Relaxed structures: Mg6ZnIn2

One point defect at a time was put into Mg6ZnIn2: In-on-Mg antisite (13-fold site); Mg vacancy (12-fold site); In vacancy. The perfect cell has 27 atoms. Its lattice was held, and the atoms relaxed.

Mg6ZnIn2 (P-62m), relaxed in r2SCAN+D3(BJ):
{"group": "P-62m", "cell": {"a": 8.042, "c": 3.36}, "sites": [["In", "2d", "1/3", "2/3", 0.5], ["Mg", "3f", 0, 0.3674, 0], ["Mg", "3g", 0, 0.7317, 0.5], ["Zn", "1a", 0, 0, 0]]}

A neutral In-on-Mg antisite (13-fold site) in Mg6ZnIn2 (P-62m), 27-atom cell, relaxed in r2SCAN:
{"group": "Amm2", "cell": {"a": 10.192, "b": 14.027, "c": 8.099}, "sites": [["In", "2a", 0, 0, 0.3583], ["In", "4e", 0.5, 0.1669, 0.5012], ["In", "8f", 0.1696, 0.1682, 0.5019], ["Mg", "2b", 0.5, 0, 0.7317], ["Mg", "4c", 0.169, 0, 0.7305], ["Mg", "4c", 0.3353, 0, 0.3682], ["Mg", "4d", 0, 0.1838, 0.8175], ["Mg", "4e", 0.5, 0.135, 0.1354], ["Mg", "8f", 0.1682, 0.1329, 0.134], ["Mg", "8f", 0.3342, 0.183, 0.8169], ["Zn", "2a", 0, 0, 0.9921], ["Zn", "4c", 0.3354, 0, 0.0004]]}

A neutral In-on-Mg antisite (13-fold site) in Mg6ZnIn2 (P-62m), 27-atom cell, relaxed in PBEsol:
{"group": "Amm2", "cell": {"a": 10.176, "b": 13.986, "c": 8.075}, "sites": [["In", "2a", 0, 0, 0.3611], ["In", "4e", 0.5, 0.1671, 0.5012], ["In", "8f", 0.1698, 0.1684, 0.5018], ["Mg", "2b", 0.5, 0, 0.7316], ["Mg", "4c", 0.1682, 0, 0.7293], ["Mg", "4c", 0.3352, 0, 0.3685], ["Mg", "4d", 0, 0.1841, 0.817], ["Mg", "4e", 0.5, 0.1348, 0.1353], ["Mg", "8f", 0.1676, 0.1329, 0.1345], ["Mg", "8f", 0.3342, 0.1831, 0.8169], ["Zn", "2a", 0, 0, 0.9922], ["Zn", "4c", 0.3348, 0, 0.9999]]}

A neutral In-on-Mg antisite (13-fold site) in Mg6ZnIn2 (P-62m), 27-atom cell, relaxed in r2SCAN+D3(BJ):
{"group": "Amm2", "cell": {"a": 10.079, "b": 13.929, "c": 8.042}, "sites": [["In", "2a", 0, 0, 0.3583], ["In", "4e", 0.5, 0.1669, 0.5011], ["In", "8f", 0.1694, 0.1683, 0.502], ["Mg", "2b", 0.5, 0, 0.7306], ["Mg", "4c", 0.1689, 0, 0.7299], ["Mg", "4c", 0.3352, 0, 0.3681], ["Mg", "4d", 0, 0.1838, 0.8175], ["Mg", "4e", 0.5, 0.1355, 0.1359], ["Mg", "8f", 0.1683, 0.1333, 0.1343], ["Mg", "8f", 0.3342, 0.183, 0.8169], ["Zn", "2a", 0, 0, 0.9923], ["Zn", "4c", 0.3358, 0, 0.0003]]}

A neutral Mg vacancy (12-fold site) in Mg6ZnIn2 (P-62m), 27-atom cell, relaxed in r2SCAN:
{"group": "Amm2", "cell": {"a": 10.192, "b": 14.027, "c": 8.099}, "sites": [["In", "4d", 0, 0.1645, 0.5012], ["In", "8f", 0.3301, 0.1674, 0.5001], ["Mg", "2b", 0.5, 0, 0.3692], ["Mg", "4c", 0.1628, 0, 0.3731], ["Mg", "4c", 0.3325, 0, 0.74], ["Mg", "4d", 0, 0.1405, 0.1417], ["Mg", "4e", 0.5, 0.1853, 0.8172], ["Mg", "8f", 0.1599, 0.179, 0.8144], ["Mg", "8f", 0.3245, 0.1287, 0.1286], ["Zn", "2b", 0.5, 0, 0.003], ["Zn", "4c", 0.1393, 0, 0.9887]]}

A neutral Mg vacancy (12-fold site) in Mg6ZnIn2 (P-62m), 27-atom cell, relaxed in PBEsol:
{"group": "Amm2", "cell": {"a": 10.176, "b": 13.986, "c": 8.075}, "sites": [["In", "4d", 0, 0.1636, 0.5035], ["In", "8f", 0.3305, 0.1678, 0.4995], ["Mg", "2b", 0.5, 0, 0.3695], ["Mg", "4c", 0.1635, 0, 0.3748], ["Mg", "4c", 0.3306, 0, 0.7384], ["Mg", "4d", 0, 0.1409, 0.1433], ["Mg", "4e", 0.5, 0.1849, 0.8158], ["Mg", "8f", 0.1598, 0.1792, 0.8151], ["Mg", "8f", 0.3249, 0.1283, 0.1283], ["Zn", "2b", 0.5, 0, 0.0006], ["Zn", "4c", 0.1375, 0, 0.9875]]}

A neutral Mg vacancy (12-fold site) in Mg6ZnIn2 (P-62m), 27-atom cell, relaxed in r2SCAN+D3(BJ):
{"group": "Amm2", "cell": {"a": 10.079, "b": 13.929, "c": 8.042}, "sites": [["In", "4d", 0, 0.1638, 0.5024], ["In", "8f", 0.3301, 0.1675, 0.4998], ["Mg", "2b", 0.5, 0, 0.369], ["Mg", "4c", 0.1631, 0, 0.3725], ["Mg", "4c", 0.3318, 0, 0.7385], ["Mg", "4d", 0, 0.141, 0.1424], ["Mg", "4e", 0.5, 0.1852, 0.8165], ["Mg", "8f", 0.1601, 0.179, 0.815], ["Mg", "8f", 0.325, 0.1292, 0.1289], ["Zn", "2b", 0.5, 0, 0.0018], ["Zn", "4c", 0.1392, 0, 0.9889]]}

A neutral In vacancy in Mg6ZnIn2 (P-62m), 27-atom cell, relaxed in r2SCAN:
{"group": "P-6", "cell": {"a": 8.099, "c": 10.192}, "sites": [["In", "1c", "1/3", "2/3", 0], ["In", "2h", "1/3", "2/3", 0.3382], ["In", "2i", "2/3", "1/3", 0.3207], ["Mg", "3j", 0.2848, 0.0101, 0], ["Mg", "3k", 0.3722, 0.3664, 0.5], ["Mg", "6l", 0.0001, 0.2661, 0.3291], ["Mg", "6l", 0.0027, 0.6329, 0.1675], ["Zn", "1b", 0, 0, 0.5], ["Zn", "2g", 0, 0, 0.1547]]}

A neutral In vacancy in Mg6ZnIn2 (P-62m), 27-atom cell, relaxed in PBEsol:
{"group": "P-6", "cell": {"a": 8.075, "c": 10.176}, "sites": [["In", "1c", "1/3", "2/3", 0], ["In", "2h", "1/3", "2/3", 0.3384], ["In", "2i", "2/3", "1/3", 0.3213], ["Mg", "3j", 0.2929, 0.0148, 0], ["Mg", "3k", 0.373, 0.3668, 0.5], ["Mg", "6l", 0.0003, 0.2652, 0.3288], ["Mg", "6l", 0.0028, 0.6332, 0.1672], ["Zn", "1b", 0, 0, 0.5], ["Zn", "2g", 0, 0, 0.1501]]}

A neutral In vacancy in Mg6ZnIn2 (P-62m), 27-atom cell, relaxed in r2SCAN+D3(BJ):
{"group": "P-6", "cell": {"a": 8.042, "c": 10.079}, "sites": [["In", "1c", "1/3", "2/3", 0], ["In", "2h", "1/3", "2/3", 0.3384], ["In", "2i", "2/3", "1/3", 0.3167], ["Mg", "3j", 0.2936, 0.015, 0], ["Mg", "3k", 0.3742, 0.3668, 0.5], ["Mg", "6l", 0.0044, 0.6353, 0.1669], ["Mg", "6l", 0.2658, 0.0001, 0.3288], ["Zn", "1b", 0, 0, 0.5], ["Zn", "2g", 0, 0, 0.1505]]}
